Relaxed structures: PtGe6S2Se5

Hydrostatic pressure was applied to PtGe6S2Se5. The atoms and the lattice relaxed at each pressure.

PtGe6S2Se5 (C2/m), at 0.5 GPa, relaxed in PBEsol (GPAW):
{"group": "C2/m", "cell": {"a": 12.889, "b": 3.809, "c": 11.804, "beta": 99.21}, "sites": [["Ge", "4i", 0.0796, 0, 0.2796], ["Ge", "4i", 0.145, 0.5, 0.5751], ["Ge", "4i", 0.2196, 0, 0.8475], ["Pt", "2b", 0, 0.5, 0], ["S", "4i", 0.2084, 0.5, 0.3421], ["Se", "2c", 0, 0, 0.5], ["Se", "4i", 0.0865, 0.5, 0.7738], ["Se", "4i", 0.121, 0, 0.0578]]}

PtGe6S2Se5 (C2/m), at 1 GPa, relaxed in PBEsol (GPAW):
{"group": "C2/m", "cell": {"a": 12.833, "b": 3.803, "c": 11.747, "beta": 99.1}, "sites": [["Ge", "4i", 0.0792, 0, 0.2808], ["Ge", "4i", 0.1455, 0.5, 0.575], ["Ge", "4i", 0.2196, 0, 0.8482], ["Pt", "2b", 0, 0.5, 0], ["S", "4i", 0.2087, 0.5, 0.3431], ["Se", "2c", 0, 0, 0.5], ["Se", "4i", 0.0859, 0.5, 0.7745], ["Se", "4i", 0.1216, 0, 0.0579]]}

PtGe6S2Se5 (C2/m), at 2 GPa, relaxed in PBEsol (GPAW):
{"group": "C2/m", "cell": {"a": 12.709, "b": 3.794, "c": 11.677, "beta": 98.83}, "sites": [["Ge", "4i", 0.0782, 0, 0.2828], ["Ge", "4i", 0.1467, 0.5, 0.5751], ["Ge", "4i", 0.2196, 0, 0.8494], ["Pt", "2b", 0, 0.5, 0], ["S", "4i", 0.2091, 0.5, 0.3447], ["Se", "2c", 0, 0, 0.5], ["Se", "4i", 0.0845, 0.5, 0.7754], ["Se", "4i", 0.123, 0, 0.0583]]}

PtGe6S2Se5 (C2/m), at 2 GPa, relaxed in r2SCAN (VASP) (doubtful: it relaxed to a cell whose proportions differ from the given one's by over 8%):
{"group": "C2/m", "cell": {"a": 13.762, "b": 3.794, "c": 11.993, "beta": 103.11}, "sites": [["Ge", "4i", 0.0903, 0, 0.2566], ["Ge", "4i", 0.1342, 0.5, 0.5732], ["Ge", "4i", 0.2195, 0, 0.8434], ["Pt", "2b", 0, 0.5, 0], ["S", "4i", 0.2079, 0.5, 0.3286], ["Se", "2c", 0, 0, 0.5], ["Se", "4i", 0.0966, 0.5, 0.7679], ["Se", "4i", 0.1176, 0, 0.0506]]}
